Tl2ZnSiTe4 (I-42m)

The starting structure is a calculated one, made by putting other elements into a structure from the Materials Project or the Crystallography Open Database and relaxing it with the learned potential PET-OMat.

How was it computed?
We optimised the atoms and lattice with plane-wave HSE06, keeping the symmetry. We then ran r2SCAN+SOC on the result. For comparison we relaxed it with r2SCAN and the machine-learned potential PET-OMat-S.

Computing times, on virtual CPUs of a shared AMD EPYC server
Method | k-points | One run
HSE06 | 5×5×5 | 64 s on 4 CPUs
r2SCAN | 5×5×5 | 78 s on 1 CPU
r2SCAN+SOC | 5×5×5 | 51 s on 2 CPUs
PET-OMat-S | n/a | under 1 s on 1 CPU
One run is the wall time to compute the 8-atom cell from scratch, at fixed geometry with those k-points, plus any analysis of its bands, orbitals and charges, which differs between methods.

Where are the atoms?
The crystal is tetragonal (I-42m). Its primitive cell in POSCAR format:
Tl2ZnSiTe4
1.0
4.2834 -4.2834 -3.4221
-4.2834 4.2834 -3.4221
4.2834 4.2834 3.4221
Si Zn Te Tl
1 1 4 2
Direct
0.5 0.5 0
0 0 0
0.4315 0.4315 0.3258
0.5685 0.8944 0
0.1056 0.1056 0.6742
0.8944 0.5685 0
0.5 0 0.5
0 0.5 0.5

Zn has 4 Te at 2.70 Å; Si has 4 Te at 2.53 Å.

What is known of its stability?
At 0 K, PBEsol in a DFT program finds no imaginary vibration at the zone centre.

What does the calculation predict?
Property | HSE06 | r2SCAN | r2SCAN+SOC | PET-OMat-S
Band gap (eV) | 1.00 | 0.85 | 0.63 | n/a
Formation energy (eV/atom) | −0.362 | −0.357 | n/a | −0.299
Volume per atom (Å³) | 31.39 | 31.35 | n/a | 31.97
Bulk modulus (GPa) | n/a | n/a | n/a | 21
Harmonic-mean electron mass (m_e) | n/a | 0.462 | 0.499 | n/a
Harmonic-mean hole mass (m_e) | n/a | 0.57 | 0.52 | n/a

PBEsol in a DFT program disagrees on the band gap, giving 0.27 eV.